Relaxed structures: Sc5Pt4Ga

In Sc5Pt4Ga, every Ga atom was replaced by Si, In or Sn. Each began in the structure of Sc5Pt4Ga, and the atoms and the lattice relaxed within its symmetry.

Sc5Pt4Ga (P4/mmm), relaxed in PBEsol (GPAW):
{"group": "P4/mmm", "cell": {"a": 3.27, "c": 16.391}, "sites": [["Ga", "1d", 0.5, 0.5, 0.5], ["Pt", "2h", 0.5, 0.5, 0.1002], ["Pt", "2h", 0.5, 0.5, 0.3012], ["Sc", "1a", 0, 0, 0], ["Sc", "2g", 0, 0, 0.199], ["Sc", "2g", 0, 0, 0.3959]]}

Sc5Pt4Ga (P4/mmm), relaxed in MS-B86bl (VASP):
{"group": "P4/mmm", "cell": {"a": 3.306, "c": 16.573}, "sites": [["Ga", "1d", 0.5, 0.5, 0.5], ["Pt", "2h", 0.5, 0.5, 0.0997], ["Pt", "2h", 0.5, 0.5, 0.3003], ["Sc", "1a", 0, 0, 0], ["Sc", "2g", 0, 0, 0.1985], ["Sc", "2g", 0, 0, 0.3943]]}

Sc5Pt4Si (P4/mmm), relaxed in PBEsol (GPAW):
{"group": "P4/mmm", "cell": {"a": 3.274, "c": 16.204}, "sites": [["Pt", "2h", 0.5, 0.5, 0.1014], ["Pt", "2h", 0.5, 0.5, 0.3051], ["Sc", "1a", 0, 0, 0], ["Sc", "2g", 0, 0, 0.2013], ["Sc", "2g", 0, 0, 0.4006], ["Si", "1d", 0.5, 0.5, 0.5]]}

Sc5Pt4Si (P4/mmm), relaxed in MS-B86bl (VASP):
{"group": "P4/mmm", "cell": {"a": 3.313, "c": 16.347}, "sites": [["Pt", "2h", 0.5, 0.5, 0.1006], ["Pt", "2h", 0.5, 0.5, 0.3039], ["Sc", "1a", 0, 0, 0], ["Sc", "2g", 0, 0, 0.2005], ["Sc", "2g", 0, 0, 0.3995], ["Si", "1d", 0.5, 0.5, 0.5]]}

Sc5Pt4In (P4/mmm), relaxed in PBEsol (GPAW):
{"group": "P4/mmm", "cell": {"a": 3.297, "c": 16.739}, "sites": [["In", "1d", 0.5, 0.5, 0.5], ["Pt", "2h", 0.5, 0.5, 0.0958], ["Pt", "2h", 0.5, 0.5, 0.2893], ["Sc", "1a", 0, 0, 0], ["Sc", "2g", 0, 0, 0.1916], ["Sc", "2g", 0, 0, 0.3813]]}

Sc5Pt4In (P4/mmm), relaxed in MS-B86bl (VASP):
{"group": "P4/mmm", "cell": {"a": 3.331, "c": 16.953}, "sites": [["In", "1d", 0.5, 0.5, 0.5], ["Pt", "2h", 0.5, 0.5, 0.0955], ["Pt", "2h", 0.5, 0.5, 0.2885], ["Sc", "1a", 0, 0, 0], ["Sc", "2g", 0, 0, 0.1913], ["Sc", "2g", 0, 0, 0.3802]]}

Sc5Pt4Sn (P4/mmm), relaxed in PBEsol (GPAW):
{"group": "P4/mmm", "cell": {"a": 3.227, "c": 17.564}, "sites": [["Pt", "2h", 0.5, 0.5, 0.0938], ["Pt", "2h", 0.5, 0.5, 0.2826], ["Sc", "1a", 0, 0, 0], ["Sc", "2g", 0, 0, 0.1891], ["Sc", "2g", 0, 0, 0.3774], ["Sn", "1d", 0.5, 0.5, 0.5]]}

Sc5Pt4Sn (P4/mmm), relaxed in MS-B86bl (VASP):
{"group": "P4/mmm", "cell": {"a": 3.279, "c": 17.633}, "sites": [["Pt", "2h", 0.5, 0.5, 0.0932], ["Pt", "2h", 0.5, 0.5, 0.2816], ["Sc", "1a", 0, 0, 0], ["Sc", "2g", 0, 0, 0.1879], ["Sc", "2g", 0, 0, 0.3746], ["Sn", "1d", 0.5, 0.5, 0.5]]}
